Relaxed structures: PtNi7Si8

A uniaxial stress strained PtNi7Si8 along [010]. Positive strain is tensile. Indices refer to the conventional cell of the ordered crystal (Cm). The atoms and the rest of the lattice relaxed, so that the only stress is the imposed one.

PtNi7Si8 (Cm), relaxed in r2SCAN+rVV10 (VASP):
{"group": "Cm", "cell": {"a": 11.286, "b": 6.679, "c": 5.204, "beta": 90.12}, "sites": [["Ni", "2a", 0.0322, 0, 0.9914], ["Ni", "2a", 0.467, 0, 0.4955], ["Ni", "2a", 0.4707, 0.5, 0.4942], ["Ni", "4b", 0.221, 0.2509, 0.0058], ["Ni", "4b", 0.2806, 0.2499, 0.5089], ["Pt", "2a", 0.0292, 0.5, 0.9969], ["Si", "2a", 0.1685, 0, 0.3135], ["Si", "2a", 0.1694, 0.5, 0.3343], ["Si", "2a", 0.326, 0, 0.8132], ["Si", "2a", 0.3367, 0.5, 0.8201], ["Si", "4b", 0.0872, 0.245, 0.6714], ["Si", "4b", 0.4113, 0.262, 0.1842]]}

PtNi7Si8 (Cm), -3% uniaxial strain along [010], relaxed in PBE (VASP):
{"group": "Cm", "cell": {"a": 11.548, "b": 6.541, "c": 5.336, "beta": 90.14}, "sites": [["Ni", "2a", 0.0298, 0, 0.5048], ["Ni", "2a", 0.0327, 0.5, 0.5047], ["Ni", "2a", 0.4683, 0.5, 0.0079], ["Ni", "4b", 0.2194, 0.2502, 0.4916], ["Ni", "4b", 0.2788, 0.2503, 0.9947], ["Pt", "2a", 0.4703, 0, 0.0029], ["Si", "2a", 0.1615, 0, 0.1809], ["Si", "2a", 0.1703, 0.5, 0.1881], ["Si", "2a", 0.333, 0, 0.6684], ["Si", "2a", 0.3347, 0.5, 0.6864], ["Si", "4b", 0.091, 0.2383, 0.8144], ["Si", "4b", 0.4105, 0.2554, 0.3273]]}

PtNi7Si8 (Cm), -1.5% uniaxial strain along [010], relaxed in PBE (VASP):
{"group": "Cm", "cell": {"a": 11.468, "b": 6.642, "c": 5.299, "beta": 90.14}, "sites": [["Ni", "2a", 0.032, 0, 0.9918], ["Ni", "2a", 0.467, 0, 0.4951], ["Ni", "2a", 0.4704, 0.5, 0.4946], ["Ni", "4b", 0.2211, 0.2504, 0.0057], ["Ni", "4b", 0.2807, 0.25, 0.5088], ["Pt", "2a", 0.0294, 0.5, 0.9968], ["Si", "2a", 0.1671, 0, 0.3133], ["Si", "2a", 0.1681, 0.5, 0.3326], ["Si", "2a", 0.3278, 0, 0.8125], ["Si", "2a", 0.3375, 0.5, 0.8195], ["Si", "4b", 0.0883, 0.245, 0.6723], ["Si", "4b", 0.4104, 0.2616, 0.1851]]}

PtNi7Si8 (Cm), +1.5% uniaxial strain along [010], relaxed in PBE (VASP):
{"group": "Cm", "cell": {"a": 11.33, "b": 6.844, "c": 5.234, "beta": 90.11}, "sites": [["Ni", "2a", 0.0326, 0, 0.9908], ["Ni", "2a", 0.4666, 0, 0.495], ["Ni", "2a", 0.471, 0.5, 0.4936], ["Ni", "4b", 0.221, 0.2512, 0.0065], ["Ni", "4b", 0.2805, 0.2502, 0.5093], ["Pt", "2a", 0.029, 0.5, 0.9964], ["Si", "2a", 0.1704, 0, 0.3132], ["Si", "2a", 0.1704, 0.5, 0.3339], ["Si", "2a", 0.3243, 0, 0.813], ["Si", "2a", 0.3355, 0.5, 0.8205], ["Si", "4b", 0.0855, 0.2457, 0.672], ["Si", "4b", 0.4132, 0.2615, 0.184]]}

PtNi7Si8 (Cm), +3% uniaxial strain along [010], relaxed in PBE (VASP):
{"group": "Cm", "cell": {"a": 11.274, "b": 6.945, "c": 5.192, "beta": 90.11}, "sites": [["Ni", "2a", 0.0326, 0, 0.9904], ["Ni", "2a", 0.4663, 0, 0.4945], ["Ni", "2a", 0.4715, 0.5, 0.4929], ["Ni", "4b", 0.221, 0.2514, 0.0071], ["Ni", "4b", 0.2803, 0.2504, 0.5098], ["Pt", "2a", 0.0287, 0.5, 0.996], ["Si", "2a", 0.1716, 0.5, 0.3348], ["Si", "2a", 0.1721, 0, 0.3134], ["Si", "2a", 0.3226, 0, 0.813], ["Si", "2a", 0.3343, 0.5, 0.8208], ["Si", "4b", 0.0841, 0.2462, 0.6715], ["Si", "4b", 0.4146, 0.2613, 0.1838]]}

PtNi7Si8 (Cm), +3% uniaxial strain along [010], relaxed in r2SCAN+rVV10 (VASP):
{"group": "Cm", "cell": {"a": 11.171, "b": 6.878, "c": 5.127, "beta": 90.12}, "sites": [["Ni", "2a", 0.0323, 0, 0.9907], ["Ni", "2a", 0.4666, 0, 0.4947], ["Ni", "2a", 0.4717, 0.5, 0.4931], ["Ni", "4b", 0.2212, 0.2513, 0.0069], ["Ni", "4b", 0.2802, 0.2503, 0.5096], ["Pt", "2a", 0.0287, 0.5, 0.9961], ["Si", "2a", 0.1717, 0.5, 0.3359], ["Si", "2a", 0.1718, 0, 0.3136], ["Si", "2a", 0.3226, 0, 0.8132], ["Si", "2a", 0.3345, 0.5, 0.8208], ["Si", "4b", 0.0846, 0.2458, 0.6707], ["Si", "4b", 0.4141, 0.2616, 0.1837]]}

PtNi7Si8 (Cm), +3% uniaxial strain along [010], other dimensions held, relaxed in PBE (VASP):
{"group": "Cm", "cell": {"a": 11.394, "b": 6.945, "c": 5.265, "beta": 90.12}, "sites": [["Ni", "2a", 0.0319, 0, 0.9918], ["Ni", "2a", 0.4669, 0, 0.4959], ["Ni", "2a", 0.4717, 0.5, 0.4943], ["Ni", "4b", 0.2216, 0.2511, 0.0055], ["Ni", "4b", 0.2798, 0.2503, 0.5081], ["Pt", "2a", 0.0285, 0.5, 0.9973], ["Si", "2a", 0.1705, 0.5, 0.3331], ["Si", "2a", 0.1708, 0, 0.3122], ["Si", "2a", 0.3239, 0, 0.8116], ["Si", "2a", 0.3353, 0.5, 0.8197], ["Si", "4b", 0.085, 0.2462, 0.6735], ["Si", "4b", 0.4138, 0.2612, 0.1849]]}
